Relaxed structures: AuCrS2

Films of AuCrS2 with (11-20) faces were cut to different thicknesses. Each has the bulk's composition, and bare surfaces. Indices refer to the conventional cell of the ordered crystal (R-3m). The in-plane lattice was held at the bulk's, and all atoms relaxed.

The (11-20) surface of AuCrS2 (R-3m), 3.6 Å film, spin-polarized, relaxed in PBE (VASP):
8
Lattice="7.4072 0.0006 0 -1.7034 5.9111 0 0 0 14.7764" pbc="T T F"
S 4.527 1.891 6.32
S 1.177 4.021 6.32
Au -0.852 2.956 6.731
Cr 3.704 0 7.341
Cr 2.852 2.956 7.435
Au 0 0 8.045
S 2.028 1.065 8.456
S 3.675 4.846 8.456

The (11-20) surface of AuCrS2 (R-3m), 5.3 Å film, spin-polarized, relaxed in PBE (VASP):
12
Lattice="7.4072 0.0006 0 -1.7034 5.9111 0 0 0 16.5527" pbc="T T F"
S 4.366 2.207 6.502
S 1.337 3.705 6.502
Cr 3.704 0 6.71
Au -0.852 2.956 6.79
Au 0 0 8.276
S 2.162 0.711 8.276
Cr 2.852 2.956 8.276
S 3.542 5.2 8.276
Cr 3.704 0 9.843
Au -0.852 2.956 9.762
S 4.366 2.207 10.05
S 1.337 3.705 10.05

The (11-20) surface of AuCrS2 (R-3m), 7.1 Å film, spin-polarized, relaxed in PBE (VASP):
16
Lattice="7.4072 0.0006 0 -1.7034 5.9111 0 0 0 18.3291" pbc="T T F"
S 4.381 2.201 6.468
S 1.323 3.711 6.468
Cr 3.704 0 6.781
Au -0.852 2.956 6.798
Cr 2.852 2.956 8.14
Au 0 0 8.351
S 2.204 0.668 8.358
S 3.5 5.244 8.358
S 4.351 2.288 9.971
Au -0.852 2.956 9.979
S 1.352 3.624 9.971
Cr 3.704 0 10.189
Au 0 0 11.531
Cr 2.852 2.956 11.548
S 2.175 0.755 11.861
S 3.529 5.157 11.861
